Relaxed structures: GdTaP2Cl2

In GdTaP2Cl2, every Gd atom was replaced by Sc, Y, La or Lu. Each began in the structure of GdTaP2Cl2, and the atoms and the lattice relaxed within its symmetry.

ScTaP2Cl2 (R-3m), held on the lattice of GdTaP2Cl2, relaxed in PBE:
{"group": "R-3m", "cell": {"a": 4.68, "c": 20.907}, "sites": [["Cl", "6c", 0, 0, 0.1509], ["P", "6c", 0, 0, 0.3833], ["Sc", "3a", 0, 0, 0], ["Ta", "3b", 0, 0, 0.5]]}
